Computed properties of TbNbSi (P4/nmm)

TbNbSi was derived from YNbSi (P4/nmm) by replacing Y by Tb.

Method
Structure relaxed by PBEsol in a DFT program. Relaxed separately: the hybrid HSE06 and the machine-learned potential PET-OMat-S.

Computing times, on virtual CPUs of a shared AMD EPYC server
Method | k-points | One run
PBEsol | 9×9×5 | 2.1 min on 1 CPU
HSE06 | 7×7×4 | 5.8 min on 16 CPUs
PET-OMat-S | n/a | under 1 s on 1 CPU
PBEsol+DMFT (w2dynamics) | 10×10×6 | not given
One run is the wall time to compute the 6-atom cell from scratch, at fixed geometry with those k-points, plus any analysis of its bands, orbitals and charges, which differs between methods. DMFT's k-points and times are for primitive cells, which can have fewer atoms, and one run covers its bands and all the iterations of its loop.

PBEsol: Without U the 4f levels lie too near the Fermi level. HSE06: An open 4f shell can settle in one of several states, which need not be the lowest. HSE06 tends to make a metal's bands too wide and its moments too large, so a GGA is often nearer to measurement. The density of states is a broadened average over interpolated bands, and can be 20% or more from the value at the Fermi level itself. Bulk TbNbSi was computed with parallel spins. At its relaxed geometry under PBEsol, the lower of two antiparallel starts ends within 15 meV per magnetic atom, so the true order is left open.

Properties
Property | PBEsol | HSE06 | PET-OMat-S
Formation energy (eV/atom) | −0.645 | n/a | −0.625
Spin moment per atom (μB) | 2.19 | 2.28 | n/a
Volume per atom (Å³) | 19.99 | 20.42 | 21.06
Bulk modulus (GPa) | n/a | n/a | 93
Density of states at E_F (states/eV per atom) | 2.86 | 1.18 | n/a
Highest phonon at Γ (cm⁻¹) | 318 | n/a | 301

It has no band gap in PBEsol, and the states at the Fermi level are mainly Tb f. It has none in HSE06 either. r2SCAN in a DFT program has no result, as its electronic state failed the program's own checks. Dynamical mean-field theory (PBEsol+DMFT in w2dynamics; U = 3 eV and J = 0.48 eV on Nb d; no 4f states) describes the paramagnet at 600 K. Such results depend on U and J. The paramagnet is a Fermi liquid. It has a mass enhancement of 1.0 and no large unscreened d moment.

Stability
At 0 K, PBEsol finds no imaginary vibration at the zone centre.

Structure
The crystal is tetragonal, P4/nmm (No. 129, origin choice 1), with a = 3.944 Å, c = 7.710 Å. Its sites are Si 2c (0, 1/2, 0.240); Tb 2c (1/2, 0, 0.357); Nb 2a (0, 0, 0).